Relaxed structures: Ti5NbAl2C4

One point defect at a time was put into Ti5NbAl2C4: Ti-on-Al antisite (next to 6 Al, 3 Nb and 3 Ti); Al-on-Ti antisite (site 3 of 5). The perfect cell has 48 atoms. Its lattice was held, and the atoms relaxed.

Ti5NbAl2C4 (P3m1), relaxed in r2SCAN:
{"group": "P3m1", "cell": {"a": 3.081, "c": 18.657}, "sites": [["Al", "1a", 0, 0, 0.2522], ["Al", "1a", 0, 0, 0.7496], ["C", "1b", "1/3", "2/3", 0.57], ["C", "1b", "1/3", "2/3", 0.9285], ["C", "1c", "2/3", "1/3", 0.0656], ["C", "1c", "2/3", "1/3", 0.4317], ["Nb", "1b", "1/3", "2/3", 0.13], ["Ti", "1a", 0, 0, 0.5006], ["Ti", "1a", 0, 0, 0.9988], ["Ti", "1b", "1/3", "2/3", 0.3739], ["Ti", "1c", "2/3", "1/3", 0.6273], ["Ti", "1c", "2/3", "1/3", 0.8716]]}

Ti5NbAl2C4 (P3m1), relaxed in r2SCAN+D3(BJ):
{"group": "P3m1", "cell": {"a": 3.066, "c": 18.555}, "sites": [["Al", "1a", 0, 0, 0.2505], ["Al", "1a", 0, 0, 0.7476], ["C", "1b", "1/3", "2/3", 0.0718], ["C", "1b", "1/3", "2/3", 0.4298], ["C", "1c", "2/3", "1/3", 0.5683], ["C", "1c", "2/3", "1/3", 0.9344], ["Nb", "1b", "1/3", "2/3", 0.8695], ["Ti", "1a", 0, 0, 0.0013], ["Ti", "1a", 0, 0, 0.4993], ["Ti", "1b", "1/3", "2/3", 0.6265], ["Ti", "1c", "2/3", "1/3", 0.129], ["Ti", "1c", "2/3", "1/3", 0.3721]]}

A neutral Ti-on-Al antisite (next to 6 Al, 3 Nb and 3 Ti) in Ti5NbAl2C4 (P3m1), 48-atom cell, relaxed in r2SCAN:
{"group": "P3m1", "cell": {"a": 6.163, "c": 18.657}, "sites": [["Al", "1a", 0, 0, 0.2505], ["Al", "3d", 0, 0.5, 0.2504], ["Al", "3d", 0.0042, 0.5021, 0.748], ["C", "1b", "1/3", "2/3", 0.5669], ["C", "1b", "1/3", "2/3", 0.9364], ["C", "1c", "2/3", "1/3", 0.0728], ["C", "1c", "2/3", "1/3", 0.4289], ["C", "3d", 0.1666, 0.3332, 0.4287], ["C", "3d", 0.1668, 0.3336, 0.0726], ["C", "3d", 0.334, 0.167, 0.5665], ["C", "3d", 0.3343, 0.1672, 0.9357], ["Nb", "1c", "2/3", "1/3", 0.87], ["Nb", "3d", 0.1671, 0.3342, 0.8711], ["Ti", "1a", 0, 0, 0.0023], ["Ti", "1a", 0, 0, 0.4975], ["Ti", "1a", 0, 0, 0.7509], ["Ti", "1b", "1/3", "2/3", 0.1296], ["Ti", "1b", "1/3", "2/3", 0.3718], ["Ti", "1c", "2/3", "1/3", 0.6264], ["Ti", "3d", 0.166, 0.332, 0.624], ["Ti", "3d", 0.3327, 0.1663, 0.1296], ["Ti", "3d", 0.3336, 0.1668, 0.3715], ["Ti", "3d", 0.5003, 0.0005, 0.0024], ["Ti", "3d", 0.5005, 0.0011, 0.4982]]}

A neutral Ti-on-Al antisite (next to 6 Al, 3 Nb and 3 Ti) in Ti5NbAl2C4 (P3m1), 48-atom cell, relaxed in PBEsol:
{"group": "P3m1", "cell": {"a": 6.127, "c": 18.517}, "sites": [["Al", "1a", 0, 0, 0.2505], ["Al", "3d", 0.0031, 0.5016, 0.7476], ["Al", "3d", 0.5, 0, 0.2505], ["C", "1b", "1/3", "2/3", 0.567], ["C", "1b", "1/3", "2/3", 0.936], ["C", "1c", "2/3", "1/3", 0.0723], ["C", "1c", "2/3", "1/3", 0.4294], ["C", "3d", 0.1666, 0.3332, 0.4293], ["C", "3d", 0.1668, 0.3336, 0.0721], ["C", "3d", 0.3338, 0.1669, 0.5667], ["C", "3d", 0.3343, 0.1671, 0.9355], ["Nb", "1c", "2/3", "1/3", 0.8702], ["Nb", "3d", 0.167, 0.3339, 0.871], ["Ti", "1a", 0, 0, 0.002], ["Ti", "1a", 0, 0, 0.498], ["Ti", "1a", 0, 0, 0.7507], ["Ti", "1b", "1/3", "2/3", 0.1292], ["Ti", "1b", "1/3", "2/3", 0.3722], ["Ti", "1c", "2/3", "1/3", 0.6263], ["Ti", "3d", 0.1663, 0.3327, 0.6242], ["Ti", "3d", 0.3328, 0.1664, 0.1292], ["Ti", "3d", 0.3335, 0.1667, 0.372], ["Ti", "3d", 0.5002, 0.0004, 0.0022], ["Ti", "3d", 0.5005, 0.001, 0.4984]]}

A neutral Ti-on-Al antisite (next to 6 Al, 3 Nb and 3 Ti) in Ti5NbAl2C4 (P3m1), 48-atom cell, relaxed in r2SCAN+D3(BJ):
{"group": "P3m1", "cell": {"a": 6.133, "c": 18.555}, "sites": [["Al", "1a", 0, 0, 0.2506], ["Al", "3d", 0, 0.5, 0.2505], ["Al", "3d", 0.0041, 0.5021, 0.7477], ["C", "1b", "1/3", "2/3", 0.567], ["C", "1b", "1/3", "2/3", 0.9363], ["C", "1c", "2/3", "1/3", 0.0729], ["C", "1c", "2/3", "1/3", 0.4288], ["C", "3d", 0.1666, 0.3332, 0.4286], ["C", "3d", 0.1668, 0.3336, 0.0728], ["C", "3d", 0.334, 0.167, 0.5666], ["C", "3d", 0.3343, 0.1672, 0.9356], ["Nb", "1c", "2/3", "1/3", 0.8693], ["Nb", "3d", 0.1672, 0.3343, 0.8705], ["Ti", "1a", 0, 0, 0.0023], ["Ti", "1a", 0, 0, 0.4976], ["Ti", "1a", 0, 0, 0.7506], ["Ti", "1b", "1/3", "2/3", 0.1302], ["Ti", "1b", "1/3", "2/3", 0.3713], ["Ti", "1c", "2/3", "1/3", 0.627], ["Ti", "3d", 0.1661, 0.3322, 0.6245], ["Ti", "3d", 0.3327, 0.1663, 0.1301], ["Ti", "3d", 0.3335, 0.1668, 0.3711], ["Ti", "3d", 0.5003, 0.0006, 0.0024], ["Ti", "3d", 0.5005, 0.001, 0.4983]]}

A neutral Al-on-Ti antisite (site 3 of 5) in Ti5NbAl2C4 (P3m1), 48-atom cell, relaxed in r2SCAN:
{"group": "P3m1", "cell": {"a": 6.163, "c": 18.657}, "sites": [["Al", "1a", 0, 0, 0.2504], ["Al", "1a", 0, 0, 0.7478], ["Al", "1b", "1/3", "2/3", 0.1275], ["Al", "3d", 0.5001, 0.0003, 0.7479], ["Al", "3d", 0.5009, 0.0018, 0.2511], ["C", "1b", "1/3", "2/3", 0.5684], ["C", "1b", "1/3", "2/3", 0.9349], ["C", "1c", "2/3", "1/3", 0.0717], ["C", "1c", "2/3", "1/3", 0.4303], ["C", "3d", 0.1652, 0.3304, 0.071], ["C", "3d", 0.1664, 0.3329, 0.4301], ["C", "3d", 0.3333, 0.1667, 0.9341], ["C", "3d", 0.3334, 0.1667, 0.5684], ["Nb", "1c", "2/3", "1/3", 0.8697], ["Nb", "3d", 0.1669, 0.3338, 0.8696], ["Ti", "1a", 0, 0, 0.001], ["Ti", "1a", 0, 0, 0.4992], ["Ti", "1b", "1/3", "2/3", 0.3735], ["Ti", "1c", "2/3", "1/3", 0.6263], ["Ti", "3d", 0.0018, 0.5009, 0.0015], ["Ti", "3d", 0.1666, 0.3333, 0.6261], ["Ti", "3d", 0.3317, 0.1659, 0.128], ["Ti", "3d", 0.3334, 0.1667, 0.3725], ["Ti", "3d", 0.5002, 0.0004, 0.4994]]}

A neutral Al-on-Ti antisite (site 3 of 5) in Ti5NbAl2C4 (P3m1), 48-atom cell, relaxed in PBEsol:
{"group": "P3m1", "cell": {"a": 6.127, "c": 18.517}, "sites": [["Al", "1a", 0, 0, 0.2503], ["Al", "1a", 0, 0, 0.7476], ["Al", "1b", "1/3", "2/3", 0.128], ["Al", "3d", 0.5001, 0.0002, 0.7477], ["Al", "3d", 0.5016, 0.0031, 0.2513], ["C", "1b", "1/3", "2/3", 0.5682], ["C", "1b", "1/3", "2/3", 0.9349], ["C", "1c", "2/3", "1/3", 0.0713], ["C", "1c", "2/3", "1/3", 0.4306], ["C", "3d", 0.165, 0.33, 0.0706], ["C", "3d", 0.1664, 0.3329, 0.4305], ["C", "3d", 0.3333, 0.1667, 0.9342], ["C", "3d", 0.3334, 0.1667, 0.5683], ["Nb", "1c", "2/3", "1/3", 0.8699], ["Nb", "3d", 0.1669, 0.3339, 0.8699], ["Ti", "1a", 0, 0, 0.001], ["Ti", "1a", 0, 0, 0.4993], ["Ti", "1b", "1/3", "2/3", 0.3737], ["Ti", "1c", "2/3", "1/3", 0.626], ["Ti", "3d", 0.0016, 0.5008, 0.0016], ["Ti", "3d", 0.1666, 0.3333, 0.6258], ["Ti", "3d", 0.3317, 0.1658, 0.1277], ["Ti", "3d", 0.3333, 0.1666, 0.3728], ["Ti", "3d", 0.5002, 0.0004, 0.4994]]}

A neutral Al-on-Ti antisite (site 3 of 5) in Ti5NbAl2C4 (P3m1), 48-atom cell, relaxed in r2SCAN+D3(BJ):
{"group": "P3m1", "cell": {"a": 6.133, "c": 18.555}, "sites": [["Al", "1a", 0, 0, 0.1282], ["Al", "1c", "2/3", "1/3", 0.2504], ["Al", "1c", "2/3", "1/3", 0.7476], ["Al", "3d", 0.1668, 0.3336, 0.7476], ["Al", "3d", 0.1673, 0.3347, 0.251], ["C", "1a", 0, 0, 0.5684], ["C", "1a", 0, 0, 0.935], ["C", "1b", "1/3", "2/3", 0.0719], ["C", "1b", "1/3", "2/3", 0.4301], ["C", "3d", 0, 0.5, 0.9342], ["C", "3d", 0.0001, 0.5, 0.5685], ["C", "3d", 0.3338, 0.1669, 0.4299], ["C", "3d", 0.3362, 0.1681, 0.0712], ["Nb", "1b", "1/3", "2/3", 0.8693], ["Nb", "3d", 0.3328, 0.1664, 0.8692], ["Ti", "1a", 0, 0, 0.373], ["Ti", "1b", "1/3", "2/3", 0.6267], ["Ti", "1c", "2/3", "1/3", 0.0012], ["Ti", "1c", "2/3", "1/3", 0.4992], ["Ti", "3d", 0.0001, 0.5001, 0.372], ["Ti", "3d", 0.1658, 0.3316, 0.0016], ["Ti", "3d", 0.1669, 0.3338, 0.4993], ["Ti", "3d", 0.3334, 0.1667, 0.6266], ["Ti", "3d", 0.5008, 0.0016, 0.1286]]}
